Relaxed structures: PbZnSTe

Hydrostatic pressure was applied to PbZnSTe. The atoms and the lattice relaxed at each pressure.

PbZnSTe (P4/mmm), unstable to distortion according to a learned potential, relaxed in r2SCAN (VASP):
{"group": "P4/mmm", "cell": {"a": 4.057, "c": 6.241}, "sites": [["Pb", "1d", 0.5, 0.5, 0.5], ["S", "1b", 0, 0, 0.5], ["Te", "1c", 0.5, 0.5, 0], ["Zn", "1a", 0, 0, 0]]}

PbZnSTe (P4/mmm), unstable to distortion according to a learned potential, relaxed in PBEsol (VASP):
{"group": "P4/mmm", "cell": {"a": 4.024, "c": 6.122}, "sites": [["Pb", "1d", 0.5, 0.5, 0.5], ["S", "1b", 0, 0, 0.5], ["Te", "1c", 0.5, 0.5, 0], ["Zn", "1a", 0, 0, 0]]}

PbZnSTe (P4/mmm), unstable to distortion according to a learned potential, relaxed in optB88-vdW (CP2K):
{"group": "P4/mmm", "cell": {"a": 4.131, "c": 6.357}, "sites": [["Pb", "1d", 0.5, 0.5, 0.5], ["S", "1b", 0, 0, 0.5], ["Te", "1c", 0.5, 0.5, 0], ["Zn", "1a", 0, 0, 0]]}

PbZnSTe (P4/mmm), at 0.5 GPa, relaxed in r2SCAN (VASP):
{"group": "P4/mmm", "cell": {"a": 4.048, "c": 6.211}, "sites": [["Pb", "1d", 0.5, 0.5, 0.5], ["S", "1b", 0, 0, 0.5], ["Te", "1c", 0.5, 0.5, 0], ["Zn", "1a", 0, 0, 0]]}

PbZnSTe (P4/mmm), at 0.5 GPa, relaxed in PBEsol (VASP):
{"group": "P4/mmm", "cell": {"a": 4.015, "c": 6.094}, "sites": [["Pb", "1d", 0.5, 0.5, 0.5], ["S", "1b", 0, 0, 0.5], ["Te", "1c", 0.5, 0.5, 0], ["Zn", "1a", 0, 0, 0]]}

PbZnSTe (P4/mmm), at 0.5 GPa, relaxed in optB88-vdW (CP2K):
{"group": "P4/mmm", "cell": {"a": 4.12, "c": 6.32}, "sites": [["Pb", "1d", 0.5, 0.5, 0.5], ["S", "1b", 0, 0, 0.5], ["Te", "1c", 0.5, 0.5, 0], ["Zn", "1a", 0, 0, 0]]}

PbZnSTe (P4/mmm), at 1 GPa, relaxed in r2SCAN (VASP):
{"group": "P4/mmm", "cell": {"a": 4.04, "c": 6.184}, "sites": [["Pb", "1d", 0.5, 0.5, 0.5], ["S", "1b", 0, 0, 0.5], ["Te", "1c", 0.5, 0.5, 0], ["Zn", "1a", 0, 0, 0]]}

PbZnSTe (P4/mmm), at 1 GPa, relaxed in PBEsol (VASP):
{"group": "P4/mmm", "cell": {"a": 4.007, "c": 6.068}, "sites": [["Pb", "1d", 0.5, 0.5, 0.5], ["S", "1b", 0, 0, 0.5], ["Te", "1c", 0.5, 0.5, 0], ["Zn", "1a", 0, 0, 0]]}

PbZnSTe (P4/mmm), at 1 GPa, relaxed in optB88-vdW (CP2K):
{"group": "P4/mmm", "cell": {"a": 4.109, "c": 6.287}, "sites": [["Pb", "1d", 0.5, 0.5, 0.5], ["S", "1b", 0, 0, 0.5], ["Te", "1c", 0.5, 0.5, 0], ["Zn", "1a", 0, 0, 0]]}

PbZnSTe (P4/mmm), at 1.5 GPa, relaxed in r2SCAN (VASP):
{"group": "P4/mmm", "cell": {"a": 4.031, "c": 6.158}, "sites": [["Pb", "1d", 0.5, 0.5, 0.5], ["S", "1b", 0, 0, 0.5], ["Te", "1c", 0.5, 0.5, 0], ["Zn", "1a", 0, 0, 0]]}

PbZnSTe (P4/mmm), at 1.5 GPa, relaxed in PBEsol (VASP):
{"group": "P4/mmm", "cell": {"a": 3.998, "c": 6.043}, "sites": [["Pb", "1d", 0.5, 0.5, 0.5], ["S", "1b", 0, 0, 0.5], ["Te", "1c", 0.5, 0.5, 0], ["Zn", "1a", 0, 0, 0]]}

PbZnSTe (P4/mmm), at 1.5 GPa, relaxed in optB88-vdW (CP2K):
{"group": "P4/mmm", "cell": {"a": 4.099, "c": 6.256}, "sites": [["Pb", "1d", 0.5, 0.5, 0.5], ["S", "1b", 0, 0, 0.5], ["Te", "1c", 0.5, 0.5, 0], ["Zn", "1a", 0, 0, 0]]}
